Relaxed structures: GeSb2Se4

Sheets with different numbers of (0001) layers were taken from layered GeSb2Se4, stacked as in the bulk. Each sheet stands free in vacuum, and its atoms and in-plane lattice relaxed.

A sheet of GeSb2Se4 (R3m), 1 layer, relaxed in r2SCAN+rVV10 (VASP):
7
Lattice="3.9643 0 0 -1.9821 3.4332 0 0 0 23.4127" pbc="T T F"
Se 0 0 6.471
Sb 1.982 1.144 8.04
Se 0 2.289 9.952
Sb 0 0 11.858
Se 1.982 1.144 13.456
Ge 0 2.289 15.709
Se 0 0 16.974

A sheet of GeSb2Se4 (R3m), 1 layer, relaxed in LDA (VASP):
7
Lattice="3.926 0 0 -1.963 3.4 0 0 0 23.4127" pbc="T T F"
Se 0 0 6.571
Sb 1.963 1.133 8.134
Se 0 2.267 10.023
Sb 0 0 11.901
Se 1.963 1.133 13.517
Ge 0 2.267 15.524
Se 0 0 16.79
